Relaxed structures: Hf6NbC7

One point defect at a time was put into Hf6NbC7: C vacancy (site 1 of 4); O interstitial; N interstitial. The perfect cell has 42 atoms. Its lattice was held, and the atoms relaxed.

A neutral C vacancy (site 1 of 4) in Hf6NbC7 (R-3m), 42-atom cell, relaxed in r2SCAN:
41
Lattice="-4.8951 -2.8262 0 -4.8951 2.8262 0 1.6317 -0.9421 -18.6598" pbc="T T T"
Nb -3.264 -3.586 -18.612
Nb -5.053 -1.032 -18.612
Nb -1.474 -1.033 -18.612
C -3.263 -1.882 -17.415
C -4.894 0.941 -17.413
C -1.633 0.941 -17.415
Hf -3.265 0.001 -16.082
Hf -6.527 0.001 -15.977
Hf -0.001 0 -15.977
C -8.158 -0.936 -14.707
C -4.9 -0.946 -14.707
C -1.627 -0.945 -14.707
Hf -3.264 -1.88 -13.346
Hf -4.892 0.94 -13.344
Hf -1.636 0.94 -13.346
C -6.527 0 -12.013
C -3.263 0 -12.022
C 0 0 -12.013
Hf -8.157 -0.939 -10.671
Hf -4.897 -0.944 -10.671
Hf -1.63 -0.943 -10.671
C -3.263 -1.884 -9.329
C -4.894 0.942 -9.324
C -1.632 0.942 -9.329
Hf -6.524 0.001 -7.997
Hf -3.265 0.001 -8
Hf 0 -0.003 -7.997
C -8.155 -0.939 -6.635
C -4.896 -0.947 -6.635
C -1.635 -0.94 -6.636
Hf -3.263 -1.884 -5.35
Hf -4.895 0.942 -5.289
Hf -1.632 0.942 -5.35
C -4.895 -2.825 -3.931
C -6.528 -0.001 -3.931
C -3.262 -0.001 -3.932
Hf -4.895 -1.037 -2.666
Hf -8.076 -0.895 -2.666
Hf -1.713 -0.895 -2.666
C -3.264 -1.884 -1.289
C -1.632 0.942 -1.289

A neutral C vacancy (site 1 of 4) in Hf6NbC7 (R-3m), 42-atom cell, relaxed in PBEsol:
41
Lattice="-4.8608 -2.8064 0 -4.8608 2.8064 0 1.6203 -0.9355 -18.5246" pbc="T T T"
Nb -3.241 -3.574 -18.478
Nb -5.007 -1.019 -18.478
Nb -1.475 -1.019 -18.478
C -3.24 -1.87 -17.289
C -4.86 0.935 -17.289
C -1.621 0.935 -17.289
Hf -3.241 0 -15.963
Hf -6.481 0 -15.87
Hf 0 0 -15.87
C -8.101 -0.93 -14.599
C -4.865 -0.939 -14.599
C -1.617 -0.938 -14.599
Hf -3.24 -1.867 -13.254
Hf -4.858 0.934 -13.252
Hf -1.623 0.933 -13.254
C -6.481 0 -11.926
C -3.241 0 -11.934
C 0 0 -11.926
Hf -8.1 -0.933 -10.596
Hf -4.862 -0.937 -10.596
Hf -1.619 -0.936 -10.596
C -3.241 -1.87 -9.262
C -4.86 0.935 -9.257
C -1.621 0.935 -9.262
Hf -6.479 0.001 -7.938
Hf -3.242 0.001 -7.94
Hf 0 -0.002 -7.938
C -8.098 -0.933 -6.589
C -4.861 -0.94 -6.589
C -1.623 -0.934 -6.589
Hf -3.24 -1.871 -5.306
Hf -1.621 0.935 -5.306
Hf -4.86 0.935 -5.25
C -4.861 -2.802 -3.903
C -6.484 -0.002 -3.903
C -3.237 -0.002 -3.904
Hf -4.861 -1.023 -2.642
Hf -8.026 -0.892 -2.642
Hf -1.696 -0.892 -2.641
C -6.481 -1.87 -1.275
C -3.241 -1.871 -1.275

A neutral O interstitial in Hf6NbC7 (R-3m), 42-atom cell, relaxed in r2SCAN:
43
Lattice="-4.8951 -2.8262 0 -4.8951 2.8262 0 1.6317 -0.9421 -18.6598" pbc="T T T"
C -6.535 -1.865 -17.436
C -3.261 -1.868 -17.435
C -4.901 0.966 -17.436
Hf -4.901 -2.79 -16.104
Hf -6.526 0.017 -16.086
Hf -3.283 0.013 -16.104
C -8.173 -0.912 -14.758
C -4.893 -0.926 -14.84
C -1.65 -0.919 -14.758
Hf -3.32 -1.834 -13.389
Hf -1.726 0.915 -13.446
Hf -4.903 1.063 -13.446
O -5.519 -0.565 -12.366
C 0.047 -0.098 -11.998
C -3.14 0.034 -11.998
C -6.692 0.113 -12.008
Hf -1.632 -0.885 -10.64
Hf -3.298 1.882 -10.64
Hf -4.832 -0.961 -10.487
C -6.492 -1.87 -9.288
C -3.24 -1.88 -9.277
C -4.875 0.931 -9.288
Hf -4.877 -2.828 -7.926
Hf -6.514 0.01 -7.94
Hf -3.238 0.011 -7.926
C -8.142 -0.935 -6.619
C -4.878 -0.935 -6.604
C -1.615 -0.935 -6.619
Hf -6.509 -1.873 -5.281
Hf -3.251 -1.874 -5.279
Hf -4.881 0.947 -5.281
C -6.518 0.012 -3.952
C -4.884 -2.816 -3.948
C -3.252 0.011 -3.948
Hf -8.152 -0.931 -2.633
Hf -4.887 -0.93 -2.629
Hf -1.623 -0.928 -2.633
C -6.523 -1.865 -1.293
C -3.256 -1.871 -1.292
C -4.895 0.955 -1.293
Nb -6.524 0.015 -0.052
Nb -4.888 -2.812 -0.03
Nb -3.257 0.013 -0.03

A neutral O interstitial in Hf6NbC7 (R-3m), 42-atom cell, relaxed in PBEsol:
43
Lattice="-4.8608 -2.8064 0 -4.8608 2.8064 0 1.6203 -0.9355 -18.5246" pbc="T T T"
C -6.489 -1.852 -17.315
C -3.239 -1.855 -17.314
C -4.866 0.958 -17.315
Hf -4.868 -2.774 -15.996
Hf -6.48 0.017 -15.978
Hf -3.257 0.015 -15.996
C -8.114 -0.903 -14.658
C -4.86 -0.919 -14.727
C -1.64 -0.915 -14.658
Hf -1.714 0.902 -13.359
Hf -4.864 1.059 -13.359
Hf -3.291 -1.825 -13.304
O -5.474 -0.564 -12.285
C 0.041 -0.085 -11.912
C -3.131 0.033 -11.912
C -6.631 0.104 -11.918
Hf -1.62 -0.88 -10.556
Hf -3.273 1.869 -10.556
Hf -4.797 -0.955 -10.411
C -6.452 -1.857 -9.216
C -3.213 -1.869 -9.206
C -4.843 0.93 -9.216
Hf -4.843 -2.807 -7.867
Hf -6.467 0.009 -7.877
Hf -3.217 0.011 -7.867
C -8.085 -0.927 -6.565
C -4.844 -0.928 -6.553
C -1.604 -0.928 -6.565
Hf -6.465 -1.86 -5.241
Hf -3.228 -1.861 -5.239
Hf -4.847 0.941 -5.241
C -4.851 -2.796 -3.916
C -6.472 0.012 -3.919
C -3.23 0.012 -3.916
Hf -8.095 -0.924 -2.611
Hf -4.853 -0.923 -2.607
Hf -1.612 -0.921 -2.611
C -6.478 -1.852 -1.281
C -3.234 -1.857 -1.281
C -4.861 0.949 -1.281
Nb -4.856 -2.792 -0.03
Nb -6.478 0.016 -0.048
Nb -3.236 0.014 -0.03

A neutral N interstitial in Hf6NbC7 (R-3m), 42-atom cell, relaxed in r2SCAN:
43
Lattice="-4.8951 -2.8262 0 -4.8951 2.8262 0 1.6317 -0.9421 -18.6598" pbc="T T T"
C -6.431 -1.838 -17.437
C -3.167 -1.842 -17.438
C -4.79 0.991 -17.44
Hf -4.785 -2.758 -16.114
Hf -3.139 0.043 -16.114
Hf -6.396 0.063 -16.107
C -4.753 -0.892 -14.778
C -1.508 -0.861 -14.777
C -7.977 -0.849 -14.771
Hf -4.647 1.074 -13.539
Hf -6.4 -1.871 -13.425
Hf -3.18 -1.797 -13.427
N -6.086 0.245 -12.465
C -4.907 -2.8 -12.026
C -3.238 -0.043 -12.025
C -6.907 -0.234 -11.661
Hf -4.922 -1.016 -10.612
Hf -1.699 -0.949 -10.613
Hf -3.439 1.769 -10.522
C -3.363 -1.922 -9.274
C -5.023 0.855 -9.288
C -1.704 0.856 -9.274
Hf -6.594 -0.051 -7.936
Hf -3.317 -0.055 -7.931
Hf -0.063 -0.038 -7.931
C -4.941 -0.979 -6.613
C -1.676 -0.983 -6.613
C -3.312 1.844 -6.614
Hf -3.286 -1.909 -5.282
Hf -4.919 0.916 -5.287
Hf -1.654 0.917 -5.282
C -6.524 -0.01 -3.95
C -3.26 -0.01 -3.95
C 0.004 -0.009 -3.949
Hf -8.137 -0.94 -2.633
Hf -4.872 -0.941 -2.634
Hf -1.607 -0.94 -2.634
C -6.476 -1.864 -1.295
C -3.207 -1.863 -1.294
C -4.841 0.958 -1.297
Nb -9.71 0.035 -0.028
Nb -6.452 0.033 -0.04
Nb -3.187 0.029 -0.041

A neutral N interstitial in Hf6NbC7 (R-3m), 42-atom cell, relaxed in PBEsol:
43
Lattice="-4.8608 -2.8064 0 -4.8608 2.8064 0 1.6203 -0.9355 -18.5246" pbc="T T T"
C -6.384 -1.825 -17.318
C -3.143 -1.827 -17.318
C -4.754 0.985 -17.321
Hf -4.748 -2.738 -16.003
Hf -3.115 0.046 -16.003
Hf -6.347 0.066 -16
C -4.722 -0.883 -14.673
C -1.495 -0.858 -14.673
C -7.915 -0.839 -14.675
Hf -4.608 1.07 -13.45
Hf -6.351 -1.854 -13.337
Hf -3.152 -1.784 -13.338
N -6.036 0.247 -12.368
C -4.867 -2.784 -11.938
C -3.215 -0.036 -11.937
C -6.868 -0.237 -11.579
Hf -4.895 -1.01 -10.535
Hf -1.691 -0.947 -10.536
Hf -3.426 1.751 -10.434
C -3.338 -1.913 -9.206
C -4.994 0.846 -9.211
C -1.695 0.854 -9.206
Hf -6.554 -0.054 -7.873
Hf -3.298 -0.057 -7.869
Hf -0.067 -0.04 -7.869
C -4.908 -0.973 -6.562
C -1.666 -0.976 -6.562
C -3.291 1.83 -6.563
Hf -3.264 -1.896 -5.24
Hf -4.886 0.908 -5.244
Hf -1.643 0.91 -5.24
C -6.479 -0.01 -3.92
C -3.237 -0.01 -3.92
C 0.003 -0.01 -3.919
Hf -8.078 -0.933 -2.611
Hf -4.837 -0.933 -2.611
Hf -1.595 -0.933 -2.611
C -6.429 -1.851 -1.284
C -3.184 -1.85 -1.283
C -4.806 0.953 -1.286
Nb -9.641 0.035 -0.031
Nb -6.405 0.033 -0.04
Nb -3.164 0.031 -0.041
